Relaxed structures: PtAl2

Biaxial strain was applied to PtAl2 in the (001) plane. Positive strain is tensile. The atoms and the rest of the lattice relaxed, so that the only stress is the imposed one.

PtAl2 (Fm-3m), -2% biaxial strain in the (001) plane, relaxed in PBE (VASP):
{"group": "I4/mmm", "cell": {"a": 4.12, "c": 6.105}, "sites": [["Al", "4d", 0, 0.5, 0.25], ["Pt", "2a", 0, 0, 0]]}

PtAl2 (Fm-3m), -1% biaxial strain in the (001) plane, relaxed in PBE (VASP):
{"group": "I4/mmm", "cell": {"a": 4.162, "c": 6.021}, "sites": [["Al", "4d", 0, 0.5, 0.25], ["Pt", "2a", 0, 0, 0]]}

PtAl2 (Fm-3m), +1% biaxial strain in the (001) plane, relaxed in PBE (VASP):
{"group": "I4/mmm", "cell": {"a": 4.246, "c": 5.871}, "sites": [["Al", "4d", 0, 0.5, 0.25], ["Pt", "2a", 0, 0, 0]]}

PtAl2 (Fm-3m), +2% biaxial strain in the (001) plane, relaxed in PBE (VASP):
{"group": "I4/mmm", "cell": {"a": 4.288, "c": 5.804}, "sites": [["Al", "4d", 0, 0.5, 0.25], ["Pt", "2a", 0, 0, 0]]}

PtAl2 (Fm-3m), +2% biaxial strain in the (001) plane, other dimensions held, relaxed in PBE (VASP):
{"group": "I4/mmm", "cell": {"a": 4.288, "c": 5.945}, "sites": [["Al", "4d", 0, 0.5, 0.25], ["Pt", "2a", 0, 0, 0]]}
